Relaxed structures: PdSeS

One point defect at a time was put into PdSeS: Pd vacancy (site 1 of 2); Se-on-Pd antisite (site 1 of 2); H interstitial. The perfect cell has 24 atoms. Its lattice was held, and the atoms relaxed.

A neutral Pd vacancy (site 1 of 2) in PdSeS (P21/c), 24-atom cell, relaxed in rVV10:
23
Lattice="-5.7227 -5.8227 -0.0935 -5.7227 5.8227 -0.0935 5.5819 0 -7.5955" pbc="T T T"
S -2.424 0.651 -7.112
S 3.325 0.661 -7.071
Se -0.759 -2.283 -6.867
Se -0.762 3.571 -6.87
Se 0.644 0.713 -4.87
Se -5.292 0.557 -4.529
S -3.556 3.518 -4.518
S -3.5 -2.243 -4.392
Pd -2.932 0 -3.891
Pd -0.07 -2.911 -3.845
Pd -0.07 2.911 -3.845
S -2.363 2.243 -3.391
S -2.308 -3.518 -3.264
Se -0.572 -0.557 -3.253
Se -6.508 -0.713 -2.913
Se -5.102 -3.571 -0.913
Se -5.105 2.283 -0.916
S -9.189 -0.661 -0.712
S -3.439 -0.651 -0.67
Pd -5.723 0 -0.094
Pd -2.861 -2.911 -0.047
Pd 0 0 0
Pd -2.861 2.911 -0.047

A neutral Se-on-Pd antisite (site 1 of 2) in PdSeS (P21/c), 24-atom cell, relaxed in rVV10:
24
Lattice="-5.7227 -5.8227 -0.0935 -5.7227 5.8227 -0.0935 5.5819 0 -7.5955" pbc="T T T"
S -2.397 0.673 -7.108
S 3.326 0.669 -7.139
Se -0.764 -2.28 -6.884
Se -0.772 3.577 -6.873
Se 0.445 0.684 -4.843
Se -5.214 0.605 -4.676
S -3.566 3.422 -4.603
S -3.507 -2.25 -4.453
Pd -2.932 0 -3.891
Pd -0.07 -2.911 -3.845
Se 2.791 0 -3.798
Pd -0.07 2.911 -3.845
S -2.356 2.25 -3.329
S -2.297 -3.422 -3.179
Se -0.65 -0.605 -3.106
Se -6.308 -0.684 -2.94
Se -5.092 -3.577 -0.909
Se -5.099 2.28 -0.898
S -3.466 -0.673 -0.675
S -9.19 -0.669 -0.644
Pd -5.723 0 -0.094
Pd -2.861 -2.911 -0.047
Pd 0 0 0
Pd -2.861 2.911 -0.047

A neutral H interstitial in PdSeS (P21/c), 24-atom cell, relaxed in rVV10:
25
Lattice="-5.7227 -5.8227 -0.0935 -5.7227 5.8227 -0.0935 5.5819 0 -7.5955" pbc="T T T"
S -2.312 0.707 -7.365
S 3.361 0.673 -7.102
Se -0.705 -2.273 -6.899
Se -0.716 3.565 -6.895
H -2.577 0.415 -5.968
Se -5.234 0.653 -4.789
Se 0.535 0.662 -4.722
S -3.561 -2.247 -4.517
S -3.561 3.593 -4.525
Pd -2.966 0.013 -3.973
Pd -0.098 -2.894 -3.89
Pd 2.774 0.012 -3.868
Pd -0.098 2.922 -3.894
S -2.352 -3.57 -3.362
S -2.355 2.254 -3.389
Se -6.451 -0.643 -3.147
Se -0.713 -0.626 -3.092
Se -5.079 -3.543 -0.962
Se -5.056 2.293 -0.961
S -9.201 -0.714 -0.722
S -3.404 -0.644 -0.677
Pd -8.538 -2.92 -0.159
Pd -5.697 -5.806 -0.114
Pd -2.839 -2.867 -0.054
Pd -5.639 0.007 -0.123
